Relaxed structures: Ta4Nb2N3

In Ta4Nb2N3, every Nb atom was replaced by Ti, Cr or Ru. Each began in the structure of Ta4Nb2N3, and the atoms and the lattice relaxed within its symmetry.

Ta4Nb2N3 (C2/m), relaxed in PBEsol (Quantum ESPRESSO):
{"group": "C2/m", "cell": {"a": 5.25, "b": 9.132, "c": 4.924, "beta": 90.08}, "sites": [["N", "2a", 0, 0, 0], ["N", "4h", 0, 0.3307, 0.5], ["Nb", "4i", 0.1669, 0.5, 0.2512], ["Ta", "8j", 0.1675, 0.1666, 0.2459]]}

Ta4Ru2N3 (C2/m), held on the lattice of Ta4Nb2N3, relaxed in PBEsol (Quantum ESPRESSO):
{"group": "C2/m", "cell": {"a": 5.25, "b": 9.132, "c": 4.924, "beta": 90.08}, "sites": [["N", "2a", 0, 0, 0], ["N", "4h", 0, 0.3183, 0.5], ["Ru", "4i", 0.1689, 0.5, 0.2711], ["Ta", "8j", 0.1748, 0.163, 0.2392]]}
